Computed properties of Ag2HgSnSe2Te2 (C2)

The starting structure is a calculated one from the Open Quantum Materials Database.

How was it computed?
The geometry is from r2SCAN (VASP, 450 eV cutoff) under symmetry constraints. Values from the hybrid HSE06 (VASP) and PBEsol (VASP) follow a separate relaxation.

Computing times, on virtual CPUs of a shared AMD EPYC server
Method | k-points | One run
r2SCAN (VASP) | 5×5×5 | 2.9 min on 4 CPUs
PBEsol (VASP) | 5×5×5 | 3.9 min on 1 CPU
mBJ (VASP) | 5×5×5 | 3.2 min on 2 CPUs
r2SCANh (VASP) | 3×3×3 | 8.4 min on 16 CPUs
HSE06 (VASP) | 3×3×3 | 7.4 min on 16 CPUs
One run is the wall time to compute the 8-atom cell from scratch, at fixed geometry with those k-points, plus any analysis of its bands, orbitals and charges, which differs between methods. Semilocal runs correct the energies, forces and stresses of r2SCANh (VASP) and HSE06 (VASP) for a coarse k-mesh, and a single run's time leaves them out.

Spin-orbit coupling is left out of the properties listed below, though the crystal holds Hg and Te. The HSE06 k-mesh is coarse, which can put its gap about 0.1 eV off.

Where are the atoms?
The crystal is monoclinic (C2). Its primitive cell in POSCAR format:
Ag2HgSnSe2Te2
1.0
7.0173 -3.1303 0.0537
7.0173 3.1303 0.0537
-2.7434 0 5.6071
Se Ag Sn Te Hg
2 2 1 2 1
Direct
0.8756 0.3662 0.3694
0.6338 0.1244 0.6306
0.2626 0.2371 0.2821
0.7629 0.7374 0.7179
0.9746 0.0254 0.5
0.3731 0.8958 0.8678
0.1042 0.6269 0.1322
0.4864 0.5136 0

Ag has 2 Se at 2.63 to 2.65 and 2 Te at 2.77 to 2.79 Å; Sn has 2 Se at 2.58 and 2 Te at 2.80 Å; Hg has 2 Se at 2.76 and 2 Te at 2.83 Å.

What does the calculation predict?
Property | Method and value
Band gap (eV) | r2SCAN gives 0.04, HSE06 gives 0.39, PBEsol gives 0.00
Formation energy (eV/atom) | r2SCAN gives −0.231, HSE06 gives −0.288, PBEsol gives −0.150
Volume per atom (Å³) | r2SCAN gives 30.91, HSE06 gives 31.03, PBEsol gives 29.98
Bulk modulus (GPa) | r2SCAN gives 42, PBEsol gives 46
Harmonic-mean electron mass (m_e) | HSE06 gives 0.049
Shear modulus (GPa) | r2SCAN gives 13, PBEsol gives 13

The r2SCAN gap is so narrow that the bands may be crossed or inverted.

What is known of its stability?
At 0 K, PBEsol finds no imaginary vibration at the zone centre.